Crystal record: Hf3AgCu2Zn3 (P-62m)

Hf3AgCu2Zn3 was derived from Hf3AuCu2Zn3 (P-62m) by replacing Au by Ag.

Method
PBEsol: plane-wave DFT (VASP), gave the structure
r2SCAN: meta-GGA DFT (GPAW), relaxed for itself

Computing times, on virtual CPUs of a shared Intel Xeon server
Method | k-points | One run
PBEsol (VASP) | 5×5×9 | not given
r2SCAN (GPAW) | 5×5×9 | 14 min on 8 CPUs
One run is the wall time to compute the 9-atom cell from scratch, at fixed geometry with those k-points, plus any analysis of its bands, orbitals and charges, which differs between methods.

A machine-learned potential finds that this structure, once disturbed, distorts and gains at least 5 meV per atom. The density of states is a broadened average over interpolated bands, and can be 20% or more from the value at the Fermi level itself.

Structure
The crystal is hexagonal (P-62m). Its primitive cell in extended XYZ format, in Å:
9
Lattice="6.945 0 0 -3.4725 6.0145 0 0 0 3.4493" pbc="T T T"
Cu 3.472 2.005 1.725
Cu 0 4.01 1.725
Zn -0.961 1.665 1.725
Zn 1.922 0 1.725
Zn 2.511 4.35 1.725
Hf -2.051 3.552 0
Hf 4.101 0 0
Hf 1.422 2.463 0
Ag 0 0 0

Properties
Method | Formation energy (eV/atom) | Volume per atom (Å³) | Density of states at E_F (states/eV per atom)
PBEsol | −0.192 | 16.01 | 0.65
r2SCAN | −0.196 | 16.39 | 0.54

It has no band gap in PBEsol. The machine-learned potential MACE-MPA-0 has no result, as it relaxes the crystal to another structure.